Relaxed structures: NbSnSe4

One point defect at a time was put into NbSnSe4: Se vacancy (next to 3 Sn); Sn vacancy. The perfect cell has 24 atoms. Its lattice was held, and the atoms relaxed.

NbSnSe4 (P-3m1), relaxed in r2SCAN+D3(BJ) (VASP):
{"group": "P-3m1", "cell": {"a": 3.669, "c": 12.366}, "sites": [["Nb", "1b", 0, 0, 0.5], ["Se", "2d", "1/3", "2/3", 0.1315], ["Se", "2d", "1/3", "2/3", 0.6266], ["Sn", "1a", 0, 0, 0]]}

NbSnSe4 (P-3m1), relaxed in PBE+D3(BJ) (GPAW):
{"group": "P-3m1", "cell": {"a": 3.643, "c": 12.03}, "sites": [["Nb", "1b", 0, 0, 0.5], ["Se", "2d", "1/3", "2/3", 0.1377], ["Se", "2d", "1/3", "2/3", 0.6318], ["Sn", "1a", 0, 0, 0]]}

NbSnSe4 (P-3m1), relaxed in LDA (VASP):
{"group": "P-3m1", "cell": {"a": 3.615, "c": 11.889}, "sites": [["Nb", "1b", 0, 0, 0.5], ["Se", "2d", "1/3", "2/3", 0.3677], ["Se", "2d", "1/3", "2/3", 0.8615], ["Sn", "1a", 0, 0, 0]]}

A neutral Se vacancy (next to 3 Sn) in NbSnSe4 (P-3m1), 24-atom cell, relaxed in r2SCAN+D3(BJ) (VASP):
23
Lattice="7.3383 0 0 -3.6692 6.3552 0 0 0 12.3657" pbc="T T T"
Sn -0.003 6.334 0.012
Sn -0.003 0.34 0.462
Se 3.666 2.107 1.596
Se -1.736 5.088 1.657
Se 1.729 5.088 1.657
Se 1.822 1.018 4.578
Se 5.509 1.018 4.578
Se -0.003 4.174 4.609
Se 3.666 4.188 4.605
Nb -0.003 6.311 6.131
Nb 1.838 3.132 6.175
Nb 5.494 3.132 6.175
Nb 3.666 6.304 6.163
Se -0.003 2.068 7.731
Se 3.666 2.066 7.727
Se -1.831 5.26 7.722
Se 1.824 5.26 7.722
Se -0.003 4.227 10.687
Se 1.843 1.081 10.762
Se 5.489 1.081 10.762
Se 3.666 4.617 10.784
Sn 1.966 3.259 12.165
Sn 5.366 3.259 12.165

A neutral Se vacancy (next to 3 Sn) in NbSnSe4 (P-3m1), 24-atom cell, relaxed in PBE+D3(BJ) (GPAW):
23
Lattice="7.2851 0 0 -3.6425 6.3091 0 0 0 12.0296" pbc="T T T"
Sn -0.003 0.356 0.401
Se 3.639 2.079 1.638
Se -1.739 5.106 1.689
Se 1.732 5.106 1.689
Se 1.806 1.013 4.393
Se 5.472 1.013 4.393
Se -0.003 4.142 4.426
Se 3.639 4.16 4.424
Nb 1.828 3.109 6.014
Nb 5.45 3.109 6.014
Nb -0.003 6.27 5.962
Nb 3.639 6.257 6.004
Se -0.003 2.053 7.587
Se 3.639 2.051 7.586
Se -1.814 5.224 7.579
Se 1.807 5.224 7.579
Se -0.003 4.185 10.324
Se 1.829 1.055 10.369
Se 5.449 1.055 10.369
Se 3.639 4.556 10.457
Sn 1.925 3.21 11.874
Sn 5.354 3.21 11.874
Sn -0.003 6.284 12.021

A neutral Sn vacancy in NbSnSe4 (P-3m1), 24-atom cell, relaxed in r2SCAN+D3(BJ) (VASP):
{"group": "P-3m1", "cell": {"a": 7.338, "c": 12.366}, "sites": [["Nb", "1b", 0, 0, 0.5], ["Nb", "3f", 0, 0.5, 0.5], ["Se", "2d", "1/3", "2/3", 0.3732], ["Se", "2d", "1/3", "2/3", 0.867], ["Se", "6i", 0.1643, 0.3285, 0.1309], ["Se", "6i", 0.1665, 0.333, 0.6271], ["Sn", "3e", 0, 0.5, 0]]}

A neutral Sn vacancy in NbSnSe4 (P-3m1), 24-atom cell, relaxed in PBE+D3(BJ) (GPAW):
{"group": "P-3m1", "cell": {"a": 7.285, "c": 12.03}, "sites": [["Nb", "1b", 0, 0, 0.5], ["Nb", "3f", 0, 0.5, 0.5], ["Se", "2d", "1/3", "2/3", 0.367], ["Se", "2d", "1/3", "2/3", 0.8608], ["Se", "6i", 0.1569, 0.3139, 0.135], ["Se", "6i", 0.1664, 0.3327, 0.6324], ["Sn", "3e", 0, 0.5, 0]]}

A neutral Sn vacancy in NbSnSe4 (P-3m1), 24-atom cell, relaxed in LDA (VASP):
{"group": "P-3m1", "cell": {"a": 7.23, "c": 11.889}, "sites": [["Nb", "1b", 0, 0, 0.5], ["Nb", "3f", 0, 0.5, 0.5], ["Se", "2d", "1/3", "2/3", 0.3665], ["Se", "2d", "1/3", "2/3", 0.8603], ["Se", "6i", 0.1542, 0.3084, 0.1353], ["Se", "6i", 0.1663, 0.3325, 0.6331], ["Sn", "3e", 0, 0.5, 0]]}
